Relaxed structures: CsLaSTe

One point defect at a time was put into CsLaSTe: Te vacancy; Cs vacancy. The perfect cell has 28 atoms. Its lattice was held, and the atoms relaxed.

CsLaSTe (R3m), relaxed in r2SCAN+rVV10 (our DFT code):
{"group": "R3m", "cell": {"a": 4.496, "c": 25.453}, "sites": [["Cs", "3a", 0, 0, 0.0009], ["La", "3a", 0, 0, 0.487], ["S", "3a", 0, 0, 0.766], ["Te", "3a", 0, 0, 0.2286]]}

A neutral Te vacancy in CsLaSTe (R3m), 28-atom cell, spin-polarized, relaxed in r2SCAN (our DFT code):
{"group": "R3", "cell": {"a": 11.982, "c": 25.634}, "sites": [["Cs", "3a", 0, 0, 0], ["Cs", "9b", 0.0456, 0.8118, 0.6647], ["Cs", "9b", 0.1473, 0.43, 0.9988], ["La", "3a", 0, 0, 0.5107], ["La", "9b", 0.0471, 0.8095, 0.1786], ["La", "9b", 0.1391, 0.4244, 0.5162], ["S", "3a", 0, 0, 0.2325], ["S", "9b", 0.0463, 0.8084, 0.9006], ["S", "9b", 0.1425, 0.4297, 0.2342], ["Te", "9b", 0.0534, 0.8091, 0.4382], ["Te", "9b", 0.1398, 0.4222, 0.7714]]}

A neutral Te vacancy in CsLaSTe (R3m), 28-atom cell, spin-polarized, relaxed in PBEsol (our DFT code):
{"group": "R3", "cell": {"a": 11.802, "c": 25.17}, "sites": [["Cs", "3a", 0, 0, 0], ["Cs", "9b", 0.046, 0.8116, 0.6649], ["Cs", "9b", 0.1472, 0.4299, 0.999], ["La", "3a", 0, 0, 0.5111], ["La", "9b", 0.0467, 0.8092, 0.179], ["La", "9b", 0.1382, 0.4234, 0.5163], ["S", "3a", 0, 0, 0.2329], ["S", "9b", 0.0462, 0.8088, 0.9005], ["S", "9b", 0.1427, 0.4296, 0.2344], ["Te", "9b", 0.0533, 0.8094, 0.4377], ["Te", "9b", 0.1399, 0.4231, 0.7709]]}

A neutral Te vacancy in CsLaSTe (R3m), 28-atom cell, spin-polarized, relaxed in r2SCAN+rVV10 (our DFT code):
{"group": "R3", "cell": {"a": 11.896, "c": 25.453}, "sites": [["Cs", "3a", 0, 0, 0.9998], ["Cs", "9b", 0.0451, 0.8133, 0.6649], ["Cs", "9b", 0.1476, 0.43, 0.9985], ["La", "3a", 0, 0, 0.5107], ["La", "9b", 0.0475, 0.8096, 0.1787], ["La", "9b", 0.1398, 0.4254, 0.5161], ["S", "3a", 0, 0, 0.2331], ["S", "9b", 0.046, 0.8077, 0.9014], ["S", "9b", 0.1421, 0.4296, 0.2347], ["Te", "9b", 0.0536, 0.8092, 0.4376], ["Te", "9b", 0.14, 0.4222, 0.7708]]}

A neutral Cs vacancy in CsLaSTe (R3m), 28-atom cell, spin-polarized, relaxed in r2SCAN (our DFT code):
{"group": "R3", "cell": {"a": 11.982, "c": 25.634}, "sites": [["Cs", "9b", 0.0549, 0.8049, 0.6658], ["Cs", "9b", 0.1406, 0.4165, 0.9992], ["La", "3a", 0, 0, 0.5145], ["La", "9b", 0.0484, 0.8104, 0.1806], ["La", "9b", 0.1432, 0.4306, 0.5144], ["S", "3a", 0, 0, 0.2342], ["S", "9b", 0.047, 0.8064, 0.8971], ["S", "9b", 0.1426, 0.4289, 0.2336], ["Te", "3a", 0, 0, 0.7705], ["Te", "9b", 0.0502, 0.8125, 0.4385], ["Te", "9b", 0.1457, 0.4316, 0.7723]]}

A neutral Cs vacancy in CsLaSTe (R3m), 28-atom cell, spin-polarized, relaxed in PBEsol (our DFT code):
{"group": "R3", "cell": {"a": 11.802, "c": 25.17}, "sites": [["Cs", "9b", 0.0546, 0.805, 0.6659], ["Cs", "9b", 0.1406, 0.4167, 0.9994], ["La", "3a", 0, 0, 0.5148], ["La", "9b", 0.0487, 0.8106, 0.1808], ["La", "9b", 0.1431, 0.4306, 0.5147], ["S", "3a", 0, 0, 0.2342], ["S", "9b", 0.0469, 0.8061, 0.8972], ["S", "9b", 0.1425, 0.429, 0.2337], ["Te", "3a", 0, 0, 0.77], ["Te", "9b", 0.0502, 0.8125, 0.4379], ["Te", "9b", 0.1457, 0.4313, 0.7718]]}

A neutral Cs vacancy in CsLaSTe (R3m), 28-atom cell, spin-polarized, relaxed in N12 (VASP):
{"group": "R3", "cell": {"a": 11.855, "c": 25.354}, "sites": [["Cs", "9b", 0.0576, 0.2504, 0.6674], ["Cs", "9b", 0.1385, 0.722, 0.0008], ["La", "3a", 0, 0, 0.4851], ["La", "9b", 0.046, 0.2362, 0.1519], ["La", "9b", 0.1438, 0.7151, 0.4858], ["S", "3a", 0, 0, 0.7667], ["S", "9b", 0.047, 0.2377, 0.4339], ["S", "9b", 0.1395, 0.7139, 0.7705], ["Te", "3a", 0, 0, 0.2291], ["Te", "9b", 0.0475, 0.2353, 0.8939], ["Te", "9b", 0.146, 0.717, 0.2278]]}

A neutral Cs vacancy in CsLaSTe (R3m), 28-atom cell, spin-polarized, relaxed in r2SCAN+rVV10 (our DFT code):
{"group": "R3", "cell": {"a": 11.896, "c": 25.453}, "sites": [["Cs", "9b", 0.0544, 0.8049, 0.6655], ["Cs", "9b", 0.1408, 0.417, 0.999], ["La", "3a", 0, 0, 0.5146], ["La", "9b", 0.0484, 0.8102, 0.1807], ["La", "9b", 0.143, 0.4306, 0.5144], ["S", "3a", 0, 0, 0.235], ["S", "9b", 0.0467, 0.8066, 0.8979], ["S", "9b", 0.1426, 0.4288, 0.2343], ["Te", "3a", 0, 0, 0.7698], ["Te", "9b", 0.0503, 0.8126, 0.438], ["Te", "9b", 0.1464, 0.4325, 0.7715]]}
